Pd3Mg3Sn2 (Pm)

Pd3Mg3Sn2 was derived from Pt3Cd3Sn2 (Pm; itself made from Ag3Sn by substitution) by replacing Pt by Pd, then replacing Cd by Mg.

Method
We optimised the atoms and lattice with plane-wave PBE in VASP, keeping the symmetry.

Computing times, on virtual CPUs of a shared server
Method | k-points | One run
PBE (VASP) | 6×11×6 | 3.5 min on 2 CPUs
One run is the wall time to compute the 8-atom cell from scratch, at fixed geometry with those k-points, plus any analysis of its bands, orbitals and charges, which differs between methods.

The density of states is a broadened average over interpolated bands, and can be 20% or more from the value at the Fermi level itself.

Structure
data_Pd3Mg3Sn2
_symmetry_space_group_name_H-M 'Pm'
_symmetry_Int_Tables_number 6
_cell_length_a 6.722
_cell_length_b 3.493
_cell_length_c 6.997
_cell_angle_alpha 90
_cell_angle_beta 95.79
_cell_angle_gamma 90
loop_
_atom_site_label
_atom_site_fract_x
_atom_site_fract_y
_atom_site_fract_z
Mg1 0.6989 0 0.4583
Mg2 0.0343 0 0.7911
Mg3 0.9949 0.5 0.1777
Sn1 0.6156 0 0.0352
Sn2 0.3313 0.5 0.563
Pd1 0.3048 0.5 0.9447
Pd2 0.7198 0.5 0.7596
Pd3 0.3003 0 0.2703

Properties
Formation energy (eV/atom): PBE gives −0.445
Volume per atom (Å³): PBE gives 20.43
Density of states at E_F (states/eV per atom): PBE gives 0.38

It has no band gap in PBE. Local-orbital vdW-DF-cx in the program SIESTA has no result, as its cell changes shape by over a third as it relaxes. The machine-learned potential SevenNet-l3i5 has no result, as it relaxes the parent to another structure.